Relaxed structures: W2Mo3N5

In W2Mo3N5, every W atom was replaced by Zr, Nb or Ru. Each began in the structure of W2Mo3N5, and the atoms and the lattice relaxed within its symmetry.

W2Mo3N5 (P-6m2), relaxed in r2SCAN:
{"group": "P-6m2", "cell": {"a": 2.857, "c": 14.333}, "sites": [["Mo", "1a", 0, 0, 0], ["Mo", "2g", 0, 0, 0.1986], ["N", "1f", "2/3", "1/3", 0.5], ["N", "2i", "2/3", "1/3", 0.0992], ["N", "2i", "2/3", "1/3", 0.3037], ["W", "2g", 0, 0, 0.3993]]}

Zr2Mo3N5 (P-6m2), relaxed in r2SCAN:
{"group": "P-6m2", "cell": {"a": 2.964, "c": 14.344}, "sites": [["Mo", "1a", 0, 0, 0], ["Mo", "2g", 0, 0, 0.1931], ["N", "1f", "2/3", "1/3", 0.5], ["N", "2i", "2/3", "1/3", 0.0956], ["N", "2i", "2/3", "1/3", 0.284], ["Zr", "2g", 0, 0, 0.3968]]}

Nb2Mo3N5 (P-6m2), relaxed in r2SCAN:
{"group": "P-6m2", "cell": {"a": 2.904, "c": 14.229}, "sites": [["Mo", "1a", 0, 0, 0], ["Mo", "2g", 0, 0, 0.1974], ["N", "1f", "2/3", "1/3", 0.5], ["N", "2i", "2/3", "1/3", 0.1005], ["N", "2i", "2/3", "1/3", 0.2964], ["Nb", "2g", 0, 0, 0.3982]]}

Ru2Mo3N5 (P-6m2), unstable to distortion according to a learned potential, relaxed in r2SCAN:
{"group": "P-6m2", "cell": {"a": 2.856, "c": 14.508}, "sites": [["Mo", "1a", 0, 0, 0], ["Mo", "2g", 0, 0, 0.1955], ["N", "1f", "2/3", "1/3", 0.5], ["N", "2i", "2/3", "1/3", 0.0955], ["N", "2i", "2/3", "1/3", 0.2804], ["Ru", "2g", 0, 0, 0.411]]}

Nb2Mo3N5 (P-6m2), held on the lattice of W2Mo3N5, relaxed in PBEsol:
{"group": "P-6m2", "cell": {"a": 2.845, "c": 14.23}, "sites": [["Mo", "1a", 0, 0, 0], ["Mo", "2g", 0, 0, 0.1979], ["N", "1f", "2/3", "1/3", 0.5], ["N", "2i", "2/3", "1/3", 0.101], ["N", "2i", "2/3", "1/3", 0.2969], ["Nb", "2g", 0, 0, 0.3984]]}

Nb2Mo3N5 (P-6m2), held on the lattice of W2Mo3N5, relaxed in r2SCAN:
{"group": "P-6m2", "cell": {"a": 2.857, "c": 14.333}, "sites": [["Mo", "1a", 0, 0, 0], ["Mo", "2g", 0, 0, 0.198], ["N", "1f", "2/3", "1/3", 0.5], ["N", "2i", "2/3", "1/3", 0.1012], ["N", "2i", "2/3", "1/3", 0.2968], ["Nb", "2g", 0, 0, 0.3985]]}
